Relaxed structures: Co4Pt5Ni

The amount of Mn in Co4Pt5Ni was varied, by putting it in place of one Co atom (site 2 of 2) in cells of 20 and 10 atoms. In each cell the atoms and the lattice relaxed.

Co4Pt5Ni (P4/mmm), spin-polarized, relaxed in SOGGA11 (VASP):
{"group": "P4/mmm", "cell": {"a": 2.693, "c": 18.709}, "sites": [["Co", "2g", 0, 0, 0.1991], ["Co", "2g", 0, 0, 0.3998], ["Ni", "1a", 0, 0, 0], ["Pt", "1d", 0.5, 0.5, 0.5], ["Pt", "2h", 0.5, 0.5, 0.1011], ["Pt", "2h", 0.5, 0.5, 0.2999]]}

Mn substituting for Co (site 2 of 2) in Co4Pt5Ni (P4/mmm), 12.5% Mn, spin-polarized, relaxed in r2SCAN (our DFT code):
20
Lattice="-2.6983 2.6983 0 -2.6983 -2.6983 0 2.6983 0 18.4584" pbc="T T T"
Pt -1.349 -1.349 1.807
Pt -1.349 1.349 1.807
Co -2.698 0 3.625
Co 0 0 3.632
Pt -1.349 -1.349 5.446
Pt -1.349 1.349 5.446
Co -2.698 0 7.37
Mn 0 0 7.374
Pt -1.349 -1.349 9.302
Pt -1.349 1.349 9.302
Co -2.698 0 11.117
Co 0 0 11.114
Pt -1.349 -1.349 12.963
Pt -1.349 1.349 12.963
Co -2.698 0 14.811
Co 0 0 14.811
Pt -1.349 -1.349 16.627
Pt -1.349 1.349 16.627
Ni -2.698 0 18.441
Ni 0 0 18.453

Mn substituting for Co (site 2 of 2) in Co4Pt5Ni (P4/mmm), 12.5% Mn, spin-polarized, relaxed in PBEsol (our DFT code):
20
Lattice="-2.666 2.666 0 -2.666 -2.666 0 2.666 0 18.3215" pbc="T T T"
Pt -1.333 -1.333 1.819
Pt -1.333 1.333 1.819
Co -2.666 0 3.611
Co 0 0 3.61
Pt -1.333 -1.333 5.444
Pt -1.333 1.333 5.444
Co -2.666 0 7.32
Mn 0 0 7.32
Pt -1.333 -1.333 9.204
Pt -1.333 1.333 9.204
Co -2.666 0 11.026
Co 0 0 11.025
Pt -1.333 -1.333 12.852
Pt -1.333 1.333 12.852
Co -2.666 0 14.695
Co 0 0 14.699
Pt -1.333 -1.333 16.485
Pt -1.333 1.333 16.485
Ni -2.666 0 18.311
Ni 0 0 18.314

Mn substituting for Co (site 2 of 2) in Co4Pt5Ni (P4/mmm), 12.5% Mn, spin-polarized, relaxed in SOGGA11 (VASP):
20
Lattice="-2.697 2.697 0 -2.697 -2.697 0 2.697 0 18.7859" pbc="T T T"
Pt -1.348 -1.348 1.877
Pt -1.348 1.348 1.877
Co -2.697 0 3.711
Co 0 0 3.71
Pt -1.348 -1.348 5.585
Pt -1.348 1.348 5.585
Co -2.697 0 7.508
Mn 0 0 7.509
Pt -1.348 -1.348 9.44
Pt -1.348 1.348 9.44
Co -2.697 0 11.303
Co 0 0 11.303
Pt -1.348 -1.348 13.173
Pt -1.348 1.348 13.173
Co -2.697 0 15.058
Co 0 0 15.063
Pt -1.348 -1.348 16.889
Pt -1.348 1.348 16.889
Ni -2.697 0 18.774
Ni 0 0 18.777

Mn substituting for Co (site 2 of 2) in Co4Pt5Ni (P4/mmm), 25% Mn, spin-polarized, relaxed in r2SCAN (our DFT code):
10
Lattice="2.7206 0 0 0 2.7206 0 0 0 18.3693" pbc="T T T"
Pt 1.36 1.36 1.784
Co 0 0 3.587
Pt 1.36 1.36 5.391
Mn 0 0 7.336
Pt 1.36 1.36 9.286
Co 0 0 11.085
Pt 1.36 1.36 12.918
Co 0 0 14.751
Pt 1.36 1.36 16.544
Ni 0 0 18.349

Mn substituting for Co (site 2 of 2) in Co4Pt5Ni (P4/mmm), 25% Mn, spin-polarized, relaxed in PBEsol (our DFT code):
10
Lattice="2.6873 0 0 0 2.6873 0 0 0 18.2511" pbc="T T T"
Pt 1.344 1.344 1.792
Co 0 0 3.567
Pt 1.344 1.344 5.384
Mn 0 0 7.291
Pt 1.344 1.344 9.205
Co 0 0 11.012
Pt 1.344 1.344 12.823
Co 0 0 14.652
Pt 1.344 1.344 16.423
Ni 0 0 18.232

Mn substituting for Co (site 2 of 2) in Co4Pt5Ni (P4/mmm), 25% Mn, spin-polarized, relaxed in SOGGA11 (VASP):
10
Lattice="2.7222 0 0 0 2.7222 0 0 0 18.6825" pbc="T T T"
Pt 1.361 1.361 1.849
Co 0 0 3.663
Pt 1.361 1.361 5.52
Mn 0 0 7.466
Pt 1.361 1.361 9.42
Co 0 0 11.268
Pt 1.361 1.361 13.119
Co 0 0 14.988
Pt 1.361 1.361 16.797
Ni 0 0 18.664
